Relaxed structures: In4Al3As2Sb5

In In4Al3As2Sb5, one In atom in 12 (site 3 of 4) was replaced by Mg or Pb. All runs used one cell of 42 atoms, in which the atoms and the lattice relaxed.

In4Al3As2Sb5 (Cm), relaxed in r2SCAN:
{"group": "Cm", "cell": {"a": 7.664, "b": 4.425, "c": 25.513, "beta": 95.75}, "sites": [["Al", "2a", 0.0673, 0.5, 0.7018], ["Al", "2a", 0.1462, 0, 0.4384], ["Al", "2a", 0.3595, 0.5, 0.5783], ["As", "2a", 0.0354, 0, 0.1063], ["As", "2a", 0.3919, 0.5, 0.6757], ["In", "2a", 0.0008, 0, 0.0024], ["In", "2a", 0.213, 0.5, 0.1391], ["In", "2a", 0.283, 0, 0.8491], ["In", "2a", 0.431, 0, 0.2931], ["Sb", "2a", 0.1022, 0.5, 0.8067], ["Sb", "2a", 0.1814, 0, 0.5438], ["Sb", "2a", 0.2502, 0.5, 0.2507], ["Sb", "2a", 0.3199, 0, 0.9599], ["Sb", "2a", 0.4682, 0, 0.4046]]}

In4Al3As2Sb5 (Cm), relaxed in PBEsol:
{"group": "Cm", "cell": {"a": 7.632, "b": 4.407, "c": 25.393, "beta": 95.76}, "sites": [["Al", "2a", 0.1404, 0, 0.4217], ["Al", "2a", 0.3539, 0.5, 0.5617], ["Al", "2a", 0.4328, 0, 0.2984], ["As", "2a", 0.108, 0, 0.3239], ["As", "2a", 0.4645, 0.5, 0.8936], ["In", "2a", 0.069, 0.5, 0.7069], ["In", "2a", 0.217, 0.5, 0.1508], ["In", "2a", 0.2869, 0, 0.8609], ["In", "2a", 0.4992, 0.5, 0.9976], ["Sb", "2a", 0.0319, 0.5, 0.5956], ["Sb", "2a", 0.1801, 0.5, 0.0401], ["Sb", "2a", 0.2499, 0, 0.7494], ["Sb", "2a", 0.3186, 0.5, 0.4561], ["Sb", "2a", 0.3978, 0, 0.1932]]}

In4Al3As2Sb5 (Cm), relaxed in r2SCAN+rVV10:
{"group": "Cm", "cell": {"a": 7.63, "b": 4.405, "c": 25.412, "beta": 95.75}, "sites": [["Al", "2a", 0.0673, 0.5, 0.7018], ["Al", "2a", 0.1461, 0, 0.4382], ["Al", "2a", 0.3595, 0.5, 0.5784], ["As", "2a", 0.0354, 0, 0.1064], ["As", "2a", 0.392, 0.5, 0.6759], ["In", "2a", 0.0008, 0, 0.0025], ["In", "2a", 0.213, 0.5, 0.1391], ["In", "2a", 0.2831, 0, 0.8493], ["In", "2a", 0.431, 0, 0.2931], ["Sb", "2a", 0.1022, 0.5, 0.8068], ["Sb", "2a", 0.1814, 0, 0.5438], ["Sb", "2a", 0.2501, 0.5, 0.2505], ["Sb", "2a", 0.3199, 0, 0.9599], ["Sb", "2a", 0.4681, 0, 0.4044]]}

Mg substituting for In (site 3 of 4) in In4Al3As2Sb5 (Cm), 1 in 12, relaxed in r2SCAN:
42
Lattice="-0.0003 -7.6244 0 -6.6028 -3.8125 0 2.2008 -1.2706 -25.5041" pbc="T T T"
Sb -4.402 -7.625 -24.465
Sb 0 -7.624 -24.467
Sb -2.201 -3.812 -24.467
In -4.401 -7.625 -21.66
In 0 -7.624 -21.661
In -2.201 -3.813 -21.661
Sb -4.402 -10.167 -20.561
Sb -2.201 -6.354 -20.561
Sb 0 -2.542 -20.567
Al -4.402 -10.166 -17.892
Al -2.201 -6.354 -17.892
Al 0 -2.542 -17.899
As -2.198 -8.897 -17.226
As -4.405 -5.085 -17.226
As 0 -5.08 -17.226
Al -2.196 -8.898 -14.745
Al -4.407 -5.086 -14.745
Al 0 -5.077 -14.745
Sb -4.393 -7.63 -13.869
Sb -0.001 -7.613 -13.869
Sb -2.211 -3.818 -13.869
Al -4.41 -7.62 -11.185
Al -0.001 -7.633 -11.185
Al -2.194 -3.808 -11.185
Sb -0.001 -2.541 -10.358
Sb -4.403 -10.166 -10.296
Sb -2.202 -6.353 -10.296
Mg 0 -2.541 -7.607
In -4.402 -10.167 -7.447
In -2.201 -6.353 -7.447
Sb -2.137 -8.932 -6.379
Sb -4.468 -5.121 -6.379
Sb -0.001 -5.007 -6.379
In -2.215 -8.888 -3.57
In -4.388 -5.075 -3.57
In 0 -5.099 -3.57
As -4.41 -7.62 -2.701
As 0 -7.633 -2.701
As -2.193 -3.808 -2.701
In -4.402 -7.625 -0.077
In 0 -7.625 -0.077
In -2.2 -3.812 -0.077

Mg substituting for In (site 3 of 4) in In4Al3As2Sb5 (Cm), 1 in 12, relaxed in PBEsol:
42
Lattice="0.0003 -7.5933 0.0001 -6.5761 -3.7964 -0.0001 2.1916 -1.2653 -25.4049" pbc="T T T"
Sb -4.384 -7.593 -24.367
Sb 0 -7.592 -24.366
Sb -2.193 -3.797 -24.366
In -4.382 -7.594 -21.575
In 0.001 -7.592 -21.573
In -2.193 -3.798 -21.573
Sb -4.383 -10.124 -20.476
Sb -2.192 -6.328 -20.476
Sb 0.001 -2.531 -20.484
Al -4.383 -10.124 -17.809
Al -2.192 -6.328 -17.809
Al 0 -2.531 -17.819
As -2.187 -8.861 -17.172
As -4.388 -5.064 -17.172
As 0 -5.058 -17.172
Al -2.184 -8.863 -14.695
Al -4.392 -5.066 -14.695
Al 0 -5.053 -14.695
Sb -4.372 -7.6 -13.821
Sb 0 -7.578 -13.821
Sb -2.205 -3.804 -13.821
Al -4.384 -7.593 -11.147
Al 0 -7.592 -11.147
Al -2.193 -3.797 -11.147
Sb 0 -2.531 -10.348
Sb -4.384 -10.124 -10.246
Sb -2.192 -6.327 -10.246
Mg -0.002 -2.53 -7.615
In -4.385 -10.124 -7.409
In -2.193 -6.327 -7.409
Sb -2.118 -8.901 -6.347
Sb -4.461 -5.105 -6.348
Sb -0.001 -4.974 -6.347
In -2.206 -8.851 -3.548
In -4.371 -5.054 -3.548
In 0 -5.078 -3.548
As -4.392 -7.588 -2.69
As 0 -7.603 -2.69
As -2.184 -3.791 -2.69
In -4.383 -7.594 -0.074
In 0 -7.593 -0.074
In -2.192 -3.796 -0.074

Mg substituting for In (site 3 of 4) in In4Al3As2Sb5 (Cm), 1 in 12, relaxed in r2SCAN+rVV10:
42
Lattice="0.0003 -7.59 0 -6.5732 -3.7948 0 2.1912 -1.2651 -25.4132" pbc="T T T"
Sb -4.381 -7.59 -24.378
Sb 0 -7.589 -24.379
Sb -2.191 -3.795 -24.379
In -4.38 -7.591 -21.587
In 0.001 -7.589 -21.588
In -2.192 -3.796 -21.588
Sb -4.381 -10.12 -20.488
Sb -2.19 -6.325 -20.488
Sb 0 -2.53 -20.494
Al -4.382 -10.12 -17.827
Al -2.19 -6.325 -17.827
Al 0 -2.53 -17.835
As -2.187 -8.857 -17.169
As -4.385 -5.062 -17.169
As 0 -5.056 -17.169
Al -2.185 -8.858 -14.694
Al -4.388 -5.063 -14.694
Al 0 -5.053 -14.694
Sb -4.372 -7.596 -13.818
Sb 0 -7.578 -13.818
Sb -2.202 -3.801 -13.818
Al -4.387 -7.587 -11.143
Al 0 -7.596 -11.143
Al -2.186 -3.792 -11.143
Sb -4.382 -10.12 -10.252
Sb -2.191 -6.325 -10.252
Sb 0 -2.53 -10.325
Mg 0 -2.53 -7.589
In -4.382 -10.12 -7.415
In -2.191 -6.325 -7.415
Sb -2.122 -8.895 -6.352
Sb -4.452 -5.1 -6.351
Sb 0 -4.979 -6.352
In -2.205 -8.847 -3.556
In -4.368 -5.052 -3.555
In 0 -5.076 -3.555
As -4.39 -7.585 -2.692
As 0 -7.599 -2.692
As -2.183 -3.79 -2.692
In -4.382 -7.59 -0.08
In 0 -7.591 -0.079
In -2.191 -3.794 -0.079

Pb substituting for In (site 3 of 4) in In4Al3As2Sb5 (Cm), 1 in 12, spin-polarized, relaxed in r2SCAN:
42
Lattice="0.0022 -7.6781 -0.0016 -6.6505 -3.8372 0.0016 2.2268 -1.2856 -25.5187" pbc="T T T"
Sb -4.422 -7.683 -24.453
Sb 0.012 -7.683 -24.477
Sb -2.207 -3.845 -24.475
In 0.007 -7.679 -21.659
In -2.212 -3.842 -21.657
In -4.427 -7.68 -21.638
Sb -4.426 -10.243 -20.586
Sb -2.206 -6.399 -20.586
Sb 0.002 -2.56 -20.591
Al -4.425 -10.241 -17.921
Al -2.208 -6.401 -17.921
Al 0.005 -2.562 -17.928
As -2.205 -8.962 -17.27
As -4.429 -5.124 -17.269
As 0.009 -5.119 -17.271
Al -2.203 -8.964 -14.802
Al -4.431 -5.124 -14.801
Al 0.009 -5.117 -14.802
Sb -4.416 -7.686 -13.923
Sb 0.01 -7.672 -13.925
Sb -2.218 -3.848 -13.924
Al -4.409 -7.69 -11.253
Al 0.008 -7.661 -11.254
Al -2.228 -3.852 -11.253
Sb 0.007 -2.563 -10.494
Sb -4.426 -10.24 -10.352
Sb -2.209 -6.401 -10.352
In -4.429 -10.239 -7.511
In -2.212 -6.399 -7.511
Pb 0.005 -2.562 -7.496
Sb -2.286 -8.916 -6.321
Sb 0.007 -5.21 -6.319
Sb -4.351 -5.076 -6.317
In -2.221 -8.953 -3.47
In -4.432 -5.114 -3.467
In -0.001 -5.121 -3.469
As -4.44 -7.672 -2.664
As 0.001 -7.684 -2.667
As -2.212 -3.834 -2.666
In -4.439 -7.673 -0.013
In -2.21 -3.833 -0.014
In -0.001 -0.008 -0.014

Pb substituting for In (site 3 of 4) in In4Al3As2Sb5 (Cm), 1 in 12, spin-polarized, relaxed in PBEsol:
42
Lattice="0.0019 -7.6471 -0.0018 -6.6236 -3.8219 0.0018 2.2188 -1.281 -25.3934" pbc="T T T"
Sb 0.014 -7.653 -24.358
Sb -2.196 -3.831 -24.356
Sb -4.401 -7.654 -24.332
In 0.007 -7.649 -21.555
In -2.203 -3.827 -21.554
In -4.408 -7.65 -21.532
Sb -4.407 -10.203 -20.486
Sb -2.196 -6.374 -20.486
Sb 0.002 -2.55 -20.492
Al -4.407 -10.2 -17.827
Al -2.199 -6.375 -17.827
Al 0.005 -2.552 -17.835
As -2.197 -8.926 -17.195
As -4.41 -5.104 -17.194
As 0.009 -5.099 -17.196
Al -2.196 -8.927 -14.729
Al -4.413 -5.103 -14.727
Al 0.008 -5.097 -14.729
Sb -4.401 -7.654 -13.854
Sb 0.009 -7.643 -13.857
Sb -2.207 -3.831 -13.855
Al -4.394 -7.658 -11.193
Al 0.007 -7.632 -11.195
Al -2.218 -3.835 -11.193
Sb 0.007 -2.553 -10.416
Sb -4.408 -10.199 -10.302
Sb -2.201 -6.375 -10.302
In -4.41 -10.197 -7.482
In -2.203 -6.375 -7.482
Pb 0.007 -2.553 -7.443
Sb -2.28 -8.878 -6.289
Sb 0.006 -5.196 -6.287
Sb -4.328 -5.052 -6.285
In -2.209 -8.92 -3.452
In -0.001 -5.097 -3.451
In -4.417 -5.096 -3.449
As 0.001 -7.651 -2.659
As -4.419 -7.643 -2.656
As -2.205 -3.82 -2.657
In -4.42 -7.643 -0.015
In -2.199 -3.818 -0.016
In 0 -0.009 -0.016

Pb substituting for In (site 3 of 4) in In4Al3As2Sb5 (Cm), 1 in 12, spin-polarized, relaxed in r2SCAN+rVV10:
42
Lattice="0.0021 -7.6441 -0.0017 -6.621 -3.8202 0.0017 2.2174 -1.2802 -25.4147" pbc="T T T"
Sb -4.402 -7.649 -24.353
Sb 0.012 -7.649 -24.379
Sb -2.197 -3.828 -24.378
In -4.407 -7.646 -21.553
In 0.007 -7.645 -21.576
In -2.203 -3.825 -21.575
Sb -4.406 -10.199 -20.503
Sb -2.196 -6.371 -20.503
Sb 0.002 -2.549 -20.51
Al 0.006 -2.551 -17.855
Al -4.405 -10.196 -17.847
Al -2.197 -6.372 -17.847
As -2.195 -8.923 -17.205
As -4.409 -5.102 -17.204
As 0.009 -5.096 -17.205
Al -2.193 -8.925 -14.742
Al -4.411 -5.102 -14.74
Al 0.009 -5.094 -14.742
Sb -4.396 -7.653 -13.865
Sb 0.01 -7.638 -13.867
Sb -2.207 -3.831 -13.865
Al -4.388 -7.657 -11.202
Al 0.008 -7.627 -11.204
Al -2.218 -3.835 -11.202
Sb 0.008 -2.552 -10.447
Sb -4.405 -10.195 -10.304
Sb -2.199 -6.373 -10.304
In -4.409 -10.194 -7.479
In -2.201 -6.371 -7.479
Pb 0.005 -2.55 -7.464
Sb -2.276 -8.877 -6.29
Sb 0.007 -5.186 -6.288
Sb -4.332 -5.055 -6.287
In -2.211 -8.914 -3.454
In -4.414 -5.092 -3.452
In -0.002 -5.096 -3.453
As -4.421 -7.638 -2.656
As 0 -7.649 -2.659
As -2.203 -3.817 -2.657
In -4.42 -7.638 -0.016
In -2.199 -3.816 -0.018
In -0.001 -0.009 -0.018
